Crystal record: Ca2CdSnH8 (P4mm)

This crystal was derived from Ba2PbSnF8 (P4mm; itself made from BaSnF4 by substitution) by replacing Ba by Ca, then replacing Pb by Cd, then replacing F by H.

Method
Structure relaxed by PBE+D3(BJ) in the program GPAW.

Computing times, on virtual CPUs of a shared server
Method | k-points | One run
PBE+D3(BJ) (GPAW) | 9×9×4 | 3.3 min on 2 CPUs
One run is the wall time to compute the 12-atom cell from scratch, at fixed geometry with those k-points, plus any analysis of its bands, orbitals and charges, which differs between methods.

A machine-learned potential finds that this structure, once disturbed, distorts and gains at least 31 meV per atom. The density of states is a broadened average over interpolated bands, and can be 20% or more from the value at the Fermi level itself.

Structure
The crystal is tetragonal (P4mm). Its primitive cell in extended XYZ format, in Å:
12
Lattice="3.8892 0 0 0 3.8892 0 0 0 9.5669" pbc="T T T"
H 0 1.945 7.627
H 1.945 0 7.627
H 1.945 0 1.544
H 0 1.945 1.544
H 0 1.945 4.832
H 1.945 0 4.832
H 0 0 3.523
H 1.945 1.945 6.335
Sn 1.945 1.945 8.281
Ca 0 0 5.968
Ca 1.945 1.945 3.655
Cd 0 0 1.634

Properties
Formation energy (eV/atom): PBE+D3(BJ) gives −0.123
Volume per atom (Å³): PBE+D3(BJ) gives 12.06
Density of states within 0.4 eV of E_F (states/eV per atom): PBE+D3(BJ) gives 0.06

It has no band gap in PBE+D3(BJ). Local-orbital optB88-vdW in the program CP2K disagrees on the volume per atom, giving 13.09 Å³.